Relaxed structures: HfPd5

In HfPd5, every Pd atom was replaced by Ni, Zn or Pt. Each began in the structure of HfPd5, and the atoms and the lattice relaxed within its symmetry.

HfPd5 (Cmmm), relaxed in AM05 (VASP):
{"group": "Cmmm", "cell": {"a": 3.953, "b": 11.616, "c": 3.953}, "sites": [["Hf", "2a", 0, 0, 0], ["Pd", "2c", 0, 0.5, 0.5], ["Pd", "4i", 0, 0.3358, 0], ["Pd", "4j", 0, 0.1666, 0.5]]}

HfPd5 (Cmmm), relaxed in SCAN+rVV10 (VASP):
{"group": "Cmmm", "cell": {"a": 3.963, "b": 11.634, "c": 3.96}, "sites": [["Hf", "2a", 0, 0, 0], ["Pd", "2c", 0, 0.5, 0.5], ["Pd", "4i", 0, 0.3366, 0], ["Pd", "4j", 0, 0.1661, 0.5]]}

HfPd5 (Cmmm), relaxed in HSE12s (our DFT code):
{"group": "Cmmm", "cell": {"a": 4.009, "b": 11.664, "c": 3.995}, "sites": [["Hf", "2a", 0, 0, 0], ["Pd", "2c", 0, 0.5, 0.5], ["Pd", "4i", 0, 0.3372, 0], ["Pd", "4j", 0, 0.165, 0.5]]}

HfPd5 (Cmmm), relaxed in rev-vdW-DF2 (CP2K):
{"group": "Cmmm", "cell": {"a": 4.001, "b": 11.771, "c": 4.005}, "sites": [["Hf", "2a", 0, 0, 0], ["Pd", "2c", 0, 0.5, 0.5], ["Pd", "4i", 0, 0.3365, 0], ["Pd", "4j", 0, 0.1664, 0.5]]}

HfNi5 (Cmmm), relaxed in HSE12s (our DFT code):
{"group": "Cmmm", "cell": {"a": 3.669, "b": 10.591, "c": 3.651}, "sites": [["Hf", "2a", 0, 0, 0], ["Ni", "2c", 0, 0.5, 0.5], ["Ni", "4i", 0, 0.3295, 0], ["Ni", "4j", 0, 0.1732, 0.5]]}

HfZn5 (Cmmm), relaxed in PBEsol (our DFT code):
{"group": "Cmmm", "cell": {"a": 3.963, "b": 11.249, "c": 4.067}, "sites": [["Hf", "2a", 0, 0, 0], ["Zn", "2c", 0, 0.5, 0.5], ["Zn", "4i", 0, 0.3207, 0], ["Zn", "4j", 0, 0.1671, 0.5]]}

HfZn5 (Cmmm), relaxed in HSE06 (our DFT code):
{"group": "Cmmm", "cell": {"a": 4.061, "b": 11.399, "c": 4.142}, "sites": [["Hf", "2a", 0, 0, 0], ["Zn", "2c", 0, 0.5, 0.5], ["Zn", "4i", 0, 0.3209, 0], ["Zn", "4j", 0, 0.1658, 0.5]]}

HfZn5 (Cmmm), relaxed in HSE12s (our DFT code):
{"group": "Cmmm", "cell": {"a": 4.08, "b": 11.436, "c": 4.159}, "sites": [["Hf", "2a", 0, 0, 0], ["Zn", "2c", 0, 0.5, 0.5], ["Zn", "4i", 0, 0.321, 0], ["Zn", "4j", 0, 0.1657, 0.5]]}

HfPt5 (Cmmm), relaxed in PBEsol (our DFT code):
{"group": "Cmmm", "cell": {"a": 3.932, "b": 11.961, "c": 3.98}, "sites": [["Hf", "2a", 0, 0, 0], ["Pt", "2c", 0, 0.5, 0.5], ["Pt", "4i", 0, 0.3381, 0], ["Pt", "4j", 0, 0.1677, 0.5]]}

HfPt5 (Cmmm), relaxed in AM05 (VASP):
{"group": "Cmmm", "cell": {"a": 3.919, "b": 11.921, "c": 3.968}, "sites": [["Hf", "2a", 0, 0, 0], ["Pt", "2c", 0, 0.5, 0.5], ["Pt", "4i", 0, 0.3382, 0], ["Pt", "4j", 0, 0.1676, 0.5]]}

HfPt5 (Cmmm), relaxed in SCAN+rVV10 (VASP):
{"group": "Cmmm", "cell": {"a": 3.891, "b": 11.931, "c": 3.939}, "sites": [["Hf", "2a", 0, 0, 0], ["Pt", "2c", 0, 0.5, 0.5], ["Pt", "4i", 0, 0.3396, 0], ["Pt", "4j", 0, 0.1676, 0.5]]}

HfPt5 (Cmmm), relaxed in HSE06 (our DFT code):
{"group": "Cmmm", "cell": {"a": 3.939, "b": 12.019, "c": 4.002}, "sites": [["Hf", "2a", 0, 0, 0], ["Pt", "2c", 0, 0.5, 0.5], ["Pt", "4i", 0, 0.3388, 0], ["Pt", "4j", 0, 0.1681, 0.5]]}

HfPt5 (Cmmm), relaxed in HSE12s (our DFT code):
{"group": "Cmmm", "cell": {"a": 3.931, "b": 12.017, "c": 3.993}, "sites": [["Hf", "2a", 0, 0, 0], ["Pt", "2c", 0, 0.5, 0.5], ["Pt", "4i", 0, 0.3388, 0], ["Pt", "4j", 0, 0.1679, 0.5]]}

HfPt5 (Cmmm), relaxed in rev-vdW-DF2 (CP2K):
{"group": "Cmmm", "cell": {"a": 3.964, "b": 12.038, "c": 4.015}, "sites": [["Hf", "2a", 0, 0, 0], ["Pt", "2c", 0, 0.5, 0.5], ["Pt", "4i", 0, 0.3388, 0], ["Pt", "4j", 0, 0.1675, 0.5]]}

HfNi5 (Cmmm), held on the lattice of HfPd5, spin-polarized, relaxed in r2SCAN (our DFT code):
{"group": "Cmmm", "cell": {"a": 3.998, "b": 11.707, "c": 3.989}, "sites": [["Hf", "2a", 0, 0, 0], ["Ni", "2c", 0, 0.5, 0.5], ["Ni", "4i", 0, 0.3315, 0], ["Ni", "4j", 0, 0.1745, 0.5]]}

HfNi5 (Cmmm), held on the lattice of HfPd5, spin-polarized, relaxed in PBEsol (our DFT code):
{"group": "Cmmm", "cell": {"a": 3.963, "b": 11.642, "c": 3.96}, "sites": [["Hf", "2a", 0, 0, 0], ["Ni", "2c", 0, 0.5, 0.5], ["Ni", "4i", 0, 0.3312, 0], ["Ni", "4j", 0, 0.1745, 0.5]]}

HfNi5 (Cmmm), held on the lattice of HfPd5, spin-polarized, relaxed in HSE06 (our DFT code) (doubtful):
{"group": "Cmmm", "cell": {"a": 4.008, "b": 11.686, "c": 3.997}, "sites": [["Hf", "2a", 0, 0, 0], ["Ni", "2c", 0, 0.5, 0.5], ["Ni", "4i", 0, 0.3306, 0], ["Ni", "4j", 0, 0.1682, 0.5]]}

HfNi5 (Cmmm), held on the lattice of HfPd5, spin-polarized, relaxed in HSE12s (our DFT code) (doubtful):
{"group": "Cmmm", "cell": {"a": 4.009, "b": 11.664, "c": 3.995}, "sites": [["Hf", "2a", 0, 0, 0], ["Ni", "2c", 0, 0.5, 0.5], ["Ni", "4i", 0, 0.3275, 0], ["Ni", "4j", 0, 0.1691, 0.5]]}
